Relaxed structures: Pt8Ni

In Pt8Ni, every Pt atom was replaced by Ru or Ag. Each began in the structure of Pt8Ni, and the atoms and the lattice relaxed within its symmetry.

Pt8Ni (I4/mmm), spin-polarized, relaxed in PBEsol:
{"group": "I4/mmm", "cell": {"a": 8.232, "c": 3.876}, "sites": [["Ni", "2a", 0, 0, 0], ["Pt", "8h", 0.163, 0.163, 0.5], ["Pt", "8i", 0, 0.3292, 0]]}

Pt8Ni (I4/mmm), spin-polarized, relaxed in HSE06 (doubtful):
{"group": "I4/mmm", "cell": {"a": 8.347, "c": 3.847}, "sites": [["Ni", "2a", 0, 0, 0], ["Pt", "8h", 0.1619, 0.1619, 0.5], ["Pt", "8i", 0, 0.3311, 0]]}

Ru8Ni (I4/mmm), relaxed in HSE06:
{"group": "I4/mmm", "cell": {"a": 7.923, "c": 3.722}, "sites": [["Ni", "2a", 0, 0, 0], ["Ru", "8h", 0.1664, 0.1664, 0.5], ["Ru", "8i", 0, 0.3354, 0]]}

Ag8Ni (I4/mmm), relaxed in HSE06:
{"group": "I4/mmm", "cell": {"a": 8.688, "c": 4.022}, "sites": [["Ag", "8h", 0.1617, 0.1617, 0.5], ["Ag", "8i", 0, 0.3283, 0], ["Ni", "2a", 0, 0, 0]]}

Ag8Ni (I4/mmm), held on the lattice of Pt8Ni, relaxed in PBEsol:
{"group": "I4/mmm", "cell": {"a": 8.232, "c": 3.876}, "sites": [["Ag", "8h", 0.1628, 0.1628, 0.5], ["Ag", "8i", 0, 0.3292, 0], ["Ni", "2a", 0, 0, 0]]}

Ag8Ni (I4/mmm), held on the lattice of Pt8Ni, relaxed in HSE06:
{"group": "I4/mmm", "cell": {"a": 8.32, "c": 3.865}, "sites": [["Ag", "8h", 0.1625, 0.1625, 0.5], ["Ag", "8i", 0, 0.3291, 0], ["Ni", "2a", 0, 0, 0]]}
